Relaxed structures: BaMg9Al3

In BaMg9Al3, one Mg atom in 36 (10-fold site) was replaced by Cu, Zn or Ag. All runs used one cell of 52 atoms, in which the atoms and the lattice relaxed.

BaMg9Al3 (C2/m), relaxed in r2SCAN:
{"group": "C2/m", "cell": {"a": 5.824, "b": 14.393, "c": 7.748, "beta": 112.03}, "sites": [["Al", "2c", 0, 0, 0.5], ["Al", "4e", 0.25, 0.25, 0], ["Ba", "2a", 0, 0, 0], ["Mg", "2d", 0, 0.5, 0.5], ["Mg", "8j", 0.1127, 0.3874, 0.218], ["Mg", "8j", 0.1733, 0.1787, 0.3499]]}

BaMg9Al3 (C2/m), relaxed in PBEsol:
{"group": "C2/m", "cell": {"a": 5.812, "b": 14.305, "c": 7.716, "beta": 112.05}, "sites": [["Al", "2c", 0, 0, 0.5], ["Al", "4e", 0.25, 0.25, 0], ["Ba", "2a", 0, 0, 0], ["Mg", "2d", 0, 0.5, 0.5], ["Mg", "8j", 0.1119, 0.3883, 0.2168], ["Mg", "8j", 0.1722, 0.1782, 0.3492]]}

BaMg9Al3 (C2/m), relaxed in HSEsol:
{"group": "C2/m", "cell": {"a": 5.841, "b": 14.289, "c": 7.71, "beta": 112.14}, "sites": [["Al", "2c", 0, 0, 0.5], ["Al", "4e", 0.25, 0.25, 0], ["Ba", "2a", 0, 0, 0], ["Mg", "2d", 0, 0.5, 0.5], ["Mg", "8j", 0.1119, 0.3881, 0.2165], ["Mg", "8j", 0.1719, 0.1783, 0.3487]]}

BaMg9Al3 (C2/m), relaxed in HSE06:
{"group": "C2/m", "cell": {"a": 5.881, "b": 14.382, "c": 7.757, "beta": 112.17}, "sites": [["Al", "2c", 0, 0, 0.5], ["Al", "4e", 0.25, 0.25, 0], ["Ba", "2a", 0, 0, 0], ["Mg", "2d", 0, 0.5, 0.5], ["Mg", "8j", 0.1121, 0.3877, 0.217], ["Mg", "8j", 0.1722, 0.1785, 0.349]]}

Cu substituting for Mg (10-fold site) in BaMg9Al3 (C2/m), 1 in 36, relaxed in r2SCAN:
{"group": "C2/m", "cell": {"a": 18.347, "b": 14.396, "c": 11.409, "beta": 128.22}, "sites": [["Al", "2a", 0, 0, 0], ["Al", "2c", 0, 0, 0.5], ["Al", "4e", 0.25, 0.25, 0], ["Al", "4f", 0.25, 0.25, 0.5], ["Al", "4i", 0.0056, 0.5, 0.7397], ["Al", "8j", 0.2487, 0.2513, 0.7487], ["Ba", "4i", 0.2492, 0, 0.1234], ["Ba", "4i", 0.2497, 0.5, 0.3751], ["Cu", "2d", 0, 0.5, 0.5], ["Mg", "2b", 0, 0.5, 0], ["Mg", "4i", 0.0003, 0, 0.2504], ["Mg", "8j", 0.0722, 0.3257, 0.6929], ["Mg", "8j", 0.0734, 0.1789, 0.9496], ["Mg", "8j", 0.074, 0.3225, 0.202], ["Mg", "8j", 0.0741, 0.1797, 0.4486], ["Mg", "8j", 0.1365, 0.3919, 0.5155], ["Mg", "8j", 0.1401, 0.1132, 0.7631], ["Mg", "8j", 0.1402, 0.3881, 0.0127], ["Mg", "8j", 0.142, 0.1118, 0.2652]]}

Cu substituting for Mg (10-fold site) in BaMg9Al3 (C2/m), 1 in 36, relaxed in PBEsol:
{"group": "C2/m", "cell": {"a": 18.276, "b": 14.317, "c": 11.376, "beta": 128.26}, "sites": [["Al", "2a", 0, 0, 0], ["Al", "2c", 0, 0, 0.5], ["Al", "4e", 0.25, 0.25, 0], ["Al", "4f", 0.25, 0.25, 0.5], ["Al", "4i", 0.0062, 0.5, 0.7401], ["Al", "8j", 0.2488, 0.2512, 0.7489], ["Ba", "4i", 0.2491, 0, 0.1234], ["Ba", "4i", 0.2498, 0.5, 0.3753], ["Cu", "2d", 0, 0.5, 0.5], ["Mg", "2b", 0, 0.5, 0], ["Mg", "4i", 0.0004, 0, 0.2504], ["Mg", "8j", 0.0726, 0.3264, 0.6931], ["Mg", "8j", 0.0737, 0.1785, 0.9502], ["Mg", "8j", 0.0743, 0.3234, 0.2029], ["Mg", "8j", 0.0743, 0.1792, 0.4491], ["Mg", "8j", 0.137, 0.3929, 0.5164], ["Mg", "8j", 0.1408, 0.389, 0.0135], ["Mg", "8j", 0.1408, 0.112, 0.764], ["Mg", "8j", 0.1427, 0.1108, 0.2661]]}

Cu substituting for Mg (10-fold site) in BaMg9Al3 (C2/m), 1 in 36, relaxed in HSEsol:
{"group": "C2/m", "cell": {"a": 18.288, "b": 14.311, "c": 11.432, "beta": 128.39}, "sites": [["Al", "2a", 0, 0, 0], ["Al", "2c", 0, 0, 0.5], ["Al", "4e", 0.25, 0.25, 0], ["Al", "4f", 0.25, 0.25, 0.5], ["Al", "4i", 0.0057, 0.5, 0.7398], ["Al", "8j", 0.2486, 0.2515, 0.7488], ["Ba", "4i", 0.2491, 0, 0.1233], ["Ba", "4i", 0.2498, 0.5, 0.3751], ["Cu", "2d", 0, 0.5, 0.5], ["Mg", "2b", 0, 0.5, 0], ["Mg", "4i", 0.0003, 0, 0.2504], ["Mg", "8j", 0.0729, 0.3259, 0.6937], ["Mg", "8j", 0.074, 0.1785, 0.9502], ["Mg", "8j", 0.0744, 0.3231, 0.2026], ["Mg", "8j", 0.0746, 0.1792, 0.4493], ["Mg", "8j", 0.1373, 0.3923, 0.5163], ["Mg", "8j", 0.1409, 0.3889, 0.0135], ["Mg", "8j", 0.1409, 0.1123, 0.7641], ["Mg", "8j", 0.1428, 0.1111, 0.2661]]}

Cu substituting for Mg (10-fold site) in BaMg9Al3 (C2/m), 1 in 36, relaxed in HSE06:
{"group": "C2/m", "cell": {"a": 18.409, "b": 14.401, "c": 11.52, "beta": 128.46}, "sites": [["Al", "2a", 0, 0, 0], ["Al", "2c", 0, 0, 0.5], ["Al", "4e", 0.25, 0.25, 0], ["Al", "4f", 0.25, 0.25, 0.5], ["Al", "4i", 0.0053, 0.5, 0.7404], ["Al", "8j", 0.2485, 0.2516, 0.7488], ["Ba", "4i", 0.2491, 0, 0.1232], ["Ba", "4i", 0.2498, 0.5, 0.3751], ["Cu", "2d", 0, 0.5, 0.5], ["Mg", "2b", 0, 0.5, 0], ["Mg", "4i", 0.0004, 0, 0.2505], ["Mg", "8j", 0.0728, 0.3258, 0.694], ["Mg", "8j", 0.0739, 0.1786, 0.9501], ["Mg", "8j", 0.0743, 0.3229, 0.2024], ["Mg", "8j", 0.0745, 0.1794, 0.4492], ["Mg", "8j", 0.1372, 0.3918, 0.5159], ["Mg", "8j", 0.1406, 0.1127, 0.7638], ["Mg", "8j", 0.1406, 0.3885, 0.0134], ["Mg", "8j", 0.1425, 0.1115, 0.2658]]}

Zn substituting for Mg (10-fold site) in BaMg9Al3 (C2/m), 1 in 36, relaxed in r2SCAN:
{"group": "C2/m", "cell": {"a": 18.395, "b": 14.353, "c": 11.571, "beta": 128.78}, "sites": [["Al", "2a", 0, 0, 0], ["Al", "2c", 0, 0, 0.5], ["Al", "4e", 0.25, 0.25, 0], ["Al", "4f", 0.25, 0.25, 0.5], ["Al", "4i", 0.0027, 0.5, 0.7459], ["Al", "8j", 0.2493, 0.2506, 0.7493], ["Ba", "4i", 0.2494, 0.5, 0.8745], ["Ba", "4i", 0.2496, 0.5, 0.375], ["Mg", "2b", 0, 0.5, 0], ["Mg", "4i", 0.0002, 0, 0.2502], ["Mg", "8j", 0.0734, 0.3241, 0.6965], ["Mg", "8j", 0.0746, 0.1785, 0.9512], ["Mg", "8j", 0.0747, 0.3218, 0.2026], ["Mg", "8j", 0.075, 0.1792, 0.4502], ["Mg", "8j", 0.138, 0.39, 0.5149], ["Mg", "8j", 0.1407, 0.3876, 0.0135], ["Mg", "8j", 0.1407, 0.113, 0.7639], ["Mg", "8j", 0.142, 0.1121, 0.2652], ["Zn", "2d", 0, 0.5, 0.5]]}

Zn substituting for Mg (10-fold site) in BaMg9Al3 (C2/m), 1 in 36, relaxed in PBEsol:
{"group": "C2/m", "cell": {"a": 18.328, "b": 14.272, "c": 11.54, "beta": 128.81}, "sites": [["Al", "2a", 0, 0, 0], ["Al", "2c", 0, 0, 0.5], ["Al", "4e", 0.25, 0.25, 0], ["Al", "4f", 0.25, 0.25, 0.5], ["Al", "4i", 0.0031, 0.5, 0.746], ["Al", "8j", 0.2494, 0.2504, 0.7493], ["Ba", "4i", 0.2494, 0.5, 0.8744], ["Ba", "4i", 0.2496, 0.5, 0.3751], ["Mg", "2b", 0, 0.5, 0], ["Mg", "4i", 0.0002, 0, 0.2501], ["Mg", "8j", 0.0738, 0.3247, 0.6968], ["Mg", "8j", 0.075, 0.178, 0.9518], ["Mg", "8j", 0.0751, 0.3224, 0.2033], ["Mg", "8j", 0.0752, 0.1787, 0.4507], ["Mg", "8j", 0.1385, 0.3909, 0.5157], ["Mg", "8j", 0.1413, 0.3885, 0.0142], ["Mg", "8j", 0.1414, 0.1119, 0.7647], ["Mg", "8j", 0.1426, 0.1112, 0.266], ["Zn", "2d", 0, 0.5, 0.5]]}

Zn substituting for Mg (10-fold site) in BaMg9Al3 (C2/m), 1 in 36, relaxed in HSEsol:
{"group": "C2/m", "cell": {"a": 18.35, "b": 14.256, "c": 11.615, "beta": 129.02}, "sites": [["Al", "2a", 0, 0, 0], ["Al", "2c", 0, 0, 0.5], ["Al", "4e", 0.25, 0.25, 0], ["Al", "4f", 0.25, 0.25, 0.5], ["Al", "4i", 0.0025, 0.5, 0.7465], ["Al", "8j", 0.2495, 0.2503, 0.7494], ["Ba", "4i", 0.2493, 0.5, 0.8743], ["Ba", "4i", 0.2496, 0.5, 0.3751], ["Mg", "2b", 0, 0.5, 0], ["Mg", "4i", 0.0002, 0, 0.2501], ["Mg", "8j", 0.0742, 0.3244, 0.6973], ["Mg", "8j", 0.0754, 0.1781, 0.9524], ["Mg", "8j", 0.0754, 0.3221, 0.2037], ["Mg", "8j", 0.0757, 0.1788, 0.4513], ["Mg", "8j", 0.1389, 0.3904, 0.5158], ["Mg", "8j", 0.1415, 0.3882, 0.0142], ["Mg", "8j", 0.1416, 0.1122, 0.7648], ["Mg", "8j", 0.1428, 0.1114, 0.2661], ["Zn", "2d", 0, 0.5, 0.5]]}

Zn substituting for Mg (10-fold site) in BaMg9Al3 (C2/m), 1 in 36, relaxed in HSE06:
{"group": "C2/m", "cell": {"a": 18.468, "b": 14.345, "c": 11.702, "beta": 129.09}, "sites": [["Al", "2a", 0, 0, 0], ["Al", "2c", 0, 0, 0.5], ["Al", "4e", 0.25, 0.25, 0], ["Al", "4f", 0.25, 0.25, 0.5], ["Al", "4i", 0.0023, 0.5, 0.747], ["Al", "8j", 0.2495, 0.2503, 0.7494], ["Ba", "4i", 0.2494, 0.5, 0.8744], ["Ba", "4i", 0.2496, 0.5, 0.3751], ["Mg", "2b", 0, 0.5, 0], ["Mg", "4i", 0.0002, 0, 0.2501], ["Mg", "8j", 0.0741, 0.324, 0.6977], ["Mg", "8j", 0.0753, 0.1783, 0.9523], ["Mg", "8j", 0.0753, 0.3218, 0.2036], ["Mg", "8j", 0.0756, 0.179, 0.4513], ["Mg", "8j", 0.1387, 0.39, 0.5154], ["Mg", "8j", 0.1412, 0.3878, 0.0141], ["Mg", "8j", 0.1413, 0.1126, 0.7645], ["Mg", "8j", 0.1425, 0.1118, 0.2658], ["Zn", "2d", 0, 0.5, 0.5]]}

Ag substituting for Mg (10-fold site) in BaMg9Al3 (C2/m), 1 in 36, relaxed in r2SCAN:
{"group": "C2/m", "cell": {"a": 18.389, "b": 14.391, "c": 11.508, "beta": 128.56}, "sites": [["Ag", "2d", 0, 0.5, 0.5], ["Al", "2a", 0, 0, 0], ["Al", "2c", 0, 0, 0.5], ["Al", "4e", 0.25, 0.25, 0], ["Al", "4f", 0.25, 0.25, 0.5], ["Al", "4i", 0.003, 0.5, 0.7453], ["Al", "8j", 0.2489, 0.2512, 0.7491], ["Ba", "4i", 0.2491, 0, 0.1232], ["Ba", "4i", 0.2498, 0.5, 0.3749], ["Mg", "2b", 0, 0.5, 0], ["Mg", "4i", 0.0004, 0, 0.2506], ["Mg", "8j", 0.0732, 0.3245, 0.6959], ["Mg", "8j", 0.0739, 0.1787, 0.9501], ["Mg", "8j", 0.0745, 0.3221, 0.202], ["Mg", "8j", 0.0745, 0.1794, 0.4493], ["Mg", "8j", 0.1384, 0.3903, 0.5153], ["Mg", "8j", 0.1402, 0.1131, 0.7632], ["Mg", "8j", 0.1407, 0.3878, 0.0137], ["Mg", "8j", 0.142, 0.1119, 0.2652]]}

Ag substituting for Mg (10-fold site) in BaMg9Al3 (C2/m), 1 in 36, relaxed in PBEsol:
{"group": "C2/m", "cell": {"a": 18.317, "b": 14.31, "c": 11.471, "beta": 128.58}, "sites": [["Ag", "2d", 0, 0.5, 0.5], ["Al", "2a", 0, 0, 0], ["Al", "2c", 0, 0, 0.5], ["Al", "4e", 0.25, 0.25, 0], ["Al", "4f", 0.25, 0.25, 0.5], ["Al", "4i", 0.0035, 0.5, 0.7453], ["Al", "8j", 0.249, 0.2511, 0.7492], ["Ba", "4i", 0.249, 0, 0.1231], ["Ba", "4i", 0.2499, 0.5, 0.3749], ["Mg", "2b", 0, 0.5, 0], ["Mg", "4i", 0.0004, 0, 0.2506], ["Mg", "8j", 0.0735, 0.3254, 0.6959], ["Mg", "8j", 0.0742, 0.1783, 0.9507], ["Mg", "8j", 0.0748, 0.1789, 0.4498], ["Mg", "8j", 0.0748, 0.3229, 0.2028], ["Mg", "8j", 0.1389, 0.3914, 0.5163], ["Mg", "8j", 0.1409, 0.1121, 0.764], ["Mg", "8j", 0.1413, 0.3888, 0.0143], ["Mg", "8j", 0.1426, 0.111, 0.266]]}

Ag substituting for Mg (10-fold site) in BaMg9Al3 (C2/m), 1 in 36, relaxed in HSEsol:
{"group": "C2/m", "cell": {"a": 18.333, "b": 14.273, "c": 11.58, "beta": 128.93}, "sites": [["Ag", "2d", 0, 0.5, 0.5], ["Al", "2a", 0, 0, 0], ["Al", "2c", 0, 0, 0.5], ["Al", "4e", 0.25, 0.25, 0], ["Al", "4f", 0.25, 0.25, 0.5], ["Al", "4i", 0.003, 0.5, 0.7449], ["Al", "8j", 0.249, 0.2511, 0.7493], ["Ba", "4i", 0.2491, 0, 0.1231], ["Ba", "4i", 0.2498, 0.5, 0.3748], ["Mg", "2b", 0, 0.5, 0], ["Mg", "4i", 0.0004, 0, 0.2508], ["Mg", "8j", 0.0742, 0.3251, 0.6966], ["Mg", "8j", 0.0749, 0.1783, 0.9514], ["Mg", "8j", 0.0754, 0.3226, 0.2036], ["Mg", "8j", 0.0755, 0.1789, 0.4508], ["Mg", "8j", 0.1393, 0.3909, 0.5167], ["Mg", "8j", 0.1412, 0.1124, 0.7643], ["Mg", "8j", 0.1415, 0.3886, 0.0144], ["Mg", "8j", 0.143, 0.1113, 0.2663]]}

Ag substituting for Mg (10-fold site) in BaMg9Al3 (C2/m), 1 in 36, relaxed in HSE06:
{"group": "C2/m", "cell": {"a": 18.456, "b": 14.367, "c": 11.656, "beta": 128.96}, "sites": [["Ag", "2d", 0, 0.5, 0.5], ["Al", "2a", 0, 0, 0], ["Al", "2c", 0, 0, 0.5], ["Al", "4e", 0.25, 0.25, 0], ["Al", "4f", 0.25, 0.25, 0.5], ["Al", "4i", 0.0027, 0.5, 0.7454], ["Al", "8j", 0.249, 0.2512, 0.7493], ["Ba", "4i", 0.249, 0, 0.1231], ["Ba", "4i", 0.2499, 0.5, 0.3748], ["Mg", "2b", 0, 0.5, 0], ["Mg", "4i", 0.0005, 0, 0.2508], ["Mg", "8j", 0.0741, 0.3247, 0.6971], ["Mg", "8j", 0.0747, 0.1785, 0.9512], ["Mg", "8j", 0.0752, 0.3224, 0.2033], ["Mg", "8j", 0.0753, 0.1791, 0.4506], ["Mg", "8j", 0.1392, 0.3904, 0.5162], ["Mg", "8j", 0.1409, 0.1128, 0.764], ["Mg", "8j", 0.1413, 0.3882, 0.0142], ["Mg", "8j", 0.1426, 0.1117, 0.2659]]}
